Magnetic moments of CsMn2O3 (R-3m)

The starting structure is that of KPd2O3 (R-3m), with Pd replaced by Mn, and K replaced by Cs.

VASP relaxed the atoms and the lattice in PBE+U, with PBE PAW potentials (O, Mn_pv, Cs_sv), a 520 eV cutoff, Gaussian smearing of 0.05 eV, U = 3.9 eV on Mn d and 5×5×5 k-points along the computed cell's own vectors. r2SCAN was run once at that geometry, with no U, from the same starting spins. The spins are collinear and spin–orbit coupling is left out, so no moment has an orbital part. An atom's moment is the part within a sphere round it, so the atoms' moments needn't add up to the cell's. In a test, such moments on V to Ni lay typically 0.2 to 0.4 μB from measured ordered moments. In a test, a search of spin orders like the one below ended with antiparallel spins for three in four known antiferromagnets, and with parallel ones for seven in eight ferromagnets.

Computing times, on virtual CPUs of a shared Intel Xeon server
Method | k-points | Work | Runs | Total CPU time
PBE+U (VASP) | 5×5×5 | 1 cell of 12 atoms, relaxed | 6 | 2.9 h
r2SCAN (VASP) | 5×5×5 | 1 cell of 12 atoms, fixed geometry | 1 | 41 min
A total includes any relaxation, mostly from another method's geometry, and further runs for band edges, spin states, other properties or references, whose cells and meshes can differ.

The PBE+U formation energy is against the pure elements, each relaxed by the same method but with no U on Mn. It includes the fitted corrections of Wang et al. (2021) that the Materials Project uses: −0.687 eV for each O and −1.668 eV for each Mn. In a test on known compounds, such values lay typically 0.05 eV per atom from measured enthalpies, and over 0.18 in one case of ten. It doesn't show whether the crystal is stable against other compounds.

The crystal is trigonal, R-3m (No. 166, hexagonal axes), with a = 6.330 Å, c = 20.325 Å. These and the sites are of the conventional cell, and the computed one has 12 atoms.

Element | Site | Position | Spin moment in PBE+U (μB) | Spin moment in r2SCAN (μB)
O | 18h | 0.3707, 0.1853, 0.0434 | −0.03 | 0.03
Mn | 9e | 0, 1/2, 0 | 3.73 | 3.55
Mn | 3a | 0, 0, 0 | 4.61 | 4.46
Cs | 6c | 0, 0, 0.1687 | 0.00 | 0.00

Net spin moment of the 12-atom cell: PBE+U gives 16.00 μB, r2SCAN gives 15.79 μB
Formation energy: PBE+U gives −1.793 eV/atom
Volume: PBE+U gives 19.59 Å³ per atom

In PBE+U the state given has parallel spins, and a gap at the computed k-points. Its spins started with sizes of 5 μB on Mn. The crystal was first relaxed from a start with parallel spins, and two other patterns of signs were then tried at that geometry. The first state is the one given. The nearest other had antiparallel spins that cancel, and lay within 1 meV per atom of Mn of it, above or below. So small a difference leaves the true order open. The relaxation kept the symmetry of the atoms and their starting spins. Any distortions of under 0.02 Å were then averaged out.